Triclinic Hf2S2TeSe from first principles

This crystal was built from SnSSe (C2/m; itself made from SnSe2 by substitution) by replacing Sn by Hf, then replacing 50% of the Se by Te in an ordered pattern.

How was it computed?
The geometry is from r2SCAN+D3(BJ) (VASP, 450 eV cutoff) under symmetry constraints. Single-point runs followed with the hybrid HSE06@PBE (GPAW). Values from PBE+D3(BJ) (VASP) follow a separate relaxation.

Computing times, on virtual CPUs of a shared server
Method | k-points | One run
r2SCAN+D3(BJ) (VASP) | 6×6×5 | not given
r2SCAN+D3(BJ) (GPAW) | 6×6×5 | 12 min on 8 CPUs
PBE+D3(BJ) (VASP) | 6×6×5 | not given
SCAN (VASP) | 6×6×5 | not given
HSE06@PBE (GPAW) | 3×3×3 | 6.3 min on 6 CPUs
One run is the wall time to compute the 12-atom cell from scratch, at fixed geometry with those k-points, plus any analysis of its bands, orbitals and charges, which differs between methods.

Spin-orbit coupling is left out of the properties listed below, though the crystal holds Te. The formation energy's elemental references include the S8 molecule.

Where are the atoms?
data_Hf2S2TeSe
_symmetry_space_group_name_H-M 'P-1'
_symmetry_Int_Tables_number 2
_cell_length_a 7.244
_cell_length_b 7.455
_cell_length_c 7.456
_cell_angle_alpha 60.19
_cell_angle_beta 76.8
_cell_angle_gamma 61.01
loop_
_atom_site_label
_atom_site_fract_x
_atom_site_fract_y
_atom_site_fract_z
S1 0.2843 0.0234 0.1653
S2 0.281 0.5225 0.6651
Te1 0.2077 0.0562 0.6606
Se1 0.2547 0.5308 0.162
Hf1 0.4992 0.2581 0.5025
Hf2 0.5018 0.7502 0.006

What does the calculation predict?
Method | Band gap (eV) | Formation energy (eV/atom) | Volume per atom (Å³) | Harmonic-mean hole mass (m_e)
r2SCAN+D3(BJ) | 0.61 | −1.579 | 25.46 | 0.32
HSE06@PBE | 0.94 | n/a | n/a | n/a
PBE+D3(BJ) | 0.17 | −1.379 | 24.42 | n/a

In r2SCAN+D3(BJ) the gap is indirect; the valence edge is mainly Te p, Se p and S p; the conduction edge is mainly Hf d.

What is known of its stability?
Its r2SCAN+D3(BJ) energy of mixing from HfSSe and HfSTe in the C2/m structure is +5 meV/atom.